Computed properties of HgRu2P (Cmcm)

HgRu2P was modelled from MgRu2P (Cmcm) by replacing Mg by Hg.

The geometry is from r2SCAN (VASP, 520 eV cutoff) under symmetry constraints. Single-point runs followed with LDA (Quantum ESPRESSO). Values from PBEsol (VASP) and the machine-learned potential MACE-MPA-0 follow a separate relaxation.

Computing times, on virtual CPUs of a shared Intel Xeon server
Method | k-points | One run
r2SCAN (VASP) | 11×6×11 | not given
r2SCAN (GPAW) | 11×6×11 | 12 min on 8 CPUs
PBEsol (VASP) | 11×6×11 | not given
LDA (Quantum ESPRESSO) | 11×6×11 | not given
OFR2 (VASP) | 11×6×11 | not given
LAK (VASP) | 11×6×11 | not given
MACE-MPA-0 | n/a | under 1 s on 1 CPU
One run is the wall time to compute the 8-atom cell from scratch, at fixed geometry with those k-points, plus any analysis of its bands, orbitals and charges, which differs between methods.

The formation energy's elemental references include orthorhombic P. The density of states is a broadened average over interpolated bands, and can be 20% or more from the value at the Fermi level itself.

{"space_group": "Cmcm (No. 63)", "abc_angstrom": [3.091, 13.435, 6.02], "angles": [90, 90, 90], "sites": [["Hg", "4c", 0, 0.0118, 0.75], ["P", "4c", 0, 0.2146, 0.25], ["Ru", "8f", 0, 0.3423, 0.0002]]}

Method | Formation energy (eV/atom) | Volume per atom (Å³) | Bulk modulus (GPa) | Density of states at E_F (states/eV per atom)
r2SCAN | −0.194 | 15.63 | n/a | 0.73
PBEsol | −0.204 | 15.20 | n/a | 0.76
MACE-MPA-0 | −0.167 | 15.57 | 139 | n/a
LDA | n/a | n/a | n/a | 0.79

It has no band gap in r2SCAN, and the states at the Fermi level are mainly Ru d.

At 0 K, MACE-MPA-0 finds no imaginary vibration in a supercell of 16 atoms.